Orthorhombic In2GaYN4 from first principles

This crystal was built from In2GaAlN4 (Amm2; itself made from InN by substitution) by replacing Al by Y.

How was it computed?
r2SCAN: meta-GGA DFT (VASP), gave the structure
HSE06: hybrid DFT (VASP), at the r2SCAN geometry
PBEsol: plane-wave DFT (VASP), relaxed for itself

Computing times, on virtual CPUs of a shared Intel Xeon server
Method | k-points | One run
r2SCAN (VASP) | 12×7×7 | 6.4 min on 2 CPUs
PBEsol (VASP) | 12×7×7 | 6.3 min on 1 CPU
LAK (VASP) | 12×7×7 | 9.9 min on 2 CPUs
r2SCAN-L (VASP) | 12×7×7 | 10 min on 4 CPUs
HSE06 (VASP) | 12×6×6 | 57 min on 16 CPUs
One run is the wall time to compute the 8-atom cell from scratch, at fixed geometry with those k-points, plus any analysis of its bands, orbitals and charges, which differs between methods. HSE06 (VASP) takes its exact exchange from every second k-point along each axis.

Where are the atoms?
The crystal is orthorhombic (Amm2). Its primitive cell in POSCAR format:
In2GaYN4
1.0
3.5097 0 0
0 3.5625 4.8615
0 -3.5625 4.8615
N Y Ga In
4 1 1 2
Direct
0 0.1091 0.6545
0 0.6545 0.1091
0.5 0.6282 0.6282
0.5 0.1139 0.1139
0 0.4966 0.4966
0 0.9967 0.9967
0.5 0.5046 0.9965
0.5 0.9965 0.5046

What does the calculation predict?
Property | Method and value
Band gap (eV) | r2SCAN gives 0.55, HSE06 gives 1.27, PBEsol gives 0.21
Formation energy (eV/atom) | r2SCAN gives −0.562, PBEsol gives −0.471
Volume per atom (Å³) | r2SCAN gives 15.20, PBEsol gives 15.00
Harmonic-mean electron mass (m_e) | r2SCAN gives 0.105
Harmonic-mean hole mass (m_e) | r2SCAN gives 1.12

In r2SCAN the gap is indirect; the valence edge is mainly N p; the conduction edge is mainly N s and In s. The hybrid ωB97X in the program VASP has no result, as it failed a test of convergence. The tight-binding model GFN1-xTB has no result, as its cell changes shape by over a third as it relaxes.

What is known of its stability?
At 0 K, PBEsol finds no imaginary vibration at the zone centre.